Magnetic moments of VFe2BP (Cmcm)

The starting structure is that of V3CP (Cmcm), with the V on one of its sites replaced by Fe, and C replaced by B.

VASP relaxed the atoms and the lattice in PBE, with PBE PAW potentials (B, P, V_pv, Fe_pv), a 520 eV cutoff, Gaussian smearing of 0.1 eV and 9×9×4 k-points along the computed cell's own vectors. The spins are collinear and spin–orbit coupling is left out, so no moment has an orbital part. An atom's moment is the part within a sphere round it, so the atoms' moments needn't add up to the cell's. In a test, such moments on V to Ni lay typically 0.2 to 0.4 μB from measured ordered moments. In a test, a search of spin orders like the one below ended with antiparallel spins for three in four known antiferromagnets, and with parallel ones for seven in eight ferromagnets.

Computing times, on virtual CPUs of a shared server
Method | k-points | Work | Runs | Total CPU time
PBE (VASP) | 9×9×4 | 1 cell of 10 atoms, relaxed | 7 | 3.7 h
A total includes any relaxation, mostly from another method's geometry, and further runs for band edges, spin states, other properties or references, whose cells and meshes can differ.

A machine-learned potential finds that the relaxed structure, once disturbed, distorts and gains about 93 meV per atom or more. The PBE formation energy is against the pure elements, each relaxed by the same method, and has no fitted corrections. In a test on known compounds, such values lay typically 0.05 eV per atom from measured enthalpies, and over 0.18 in one case of ten. It doesn't show whether the crystal is stable against other compounds.

The crystal is orthorhombic (Cmcm). Its 10-atom cell in fractional coordinates:
a, b, c = 4.565, 4.565, 7.618 Å; α, β, γ = 90°, 90°, 138.24°
B 0 0 0.5
B 0 0 0
P 0.2216 0.7784 0.25
P 0.7784 0.2216 0.75
V 0.9204 0.0796 0.25
V 0.0796 0.9204 0.75
Fe 0.6368 0.3632 0.442
Fe 0.3632 0.6368 0.558
Fe 0.6368 0.3632 0.058
Fe 0.3632 0.6368 0.942

Spin moments in μB, in the same order of atoms:
PBE: −0.04 −0.04 −0.02 −0.02 0.07 0.07 1.22 1.22 1.22 1.22

Property | Method and value
Net spin moment of the 10-atom cell | PBE gives 4.78 μB
Formation energy | PBE gives −0.305 eV/atom
Volume | PBE gives 10.57 Å³ per atom

In PBE the state given has parallel spins, and no gap or one of under 0.1 eV. Its spins started with sizes of 2.5 μB on V and 3 μB on Fe. The crystal was first relaxed from a start with parallel spins, and two other patterns of signs were then tried at that geometry. The first state is the one given. The nearest other had antiparallel spins that cancel, and lay 8 meV per atom of Fe above it. So small a difference leaves the true order open. The relaxation kept the symmetry of the atoms and their starting spins. Any distortions of under 0.02 Å were then averaged out.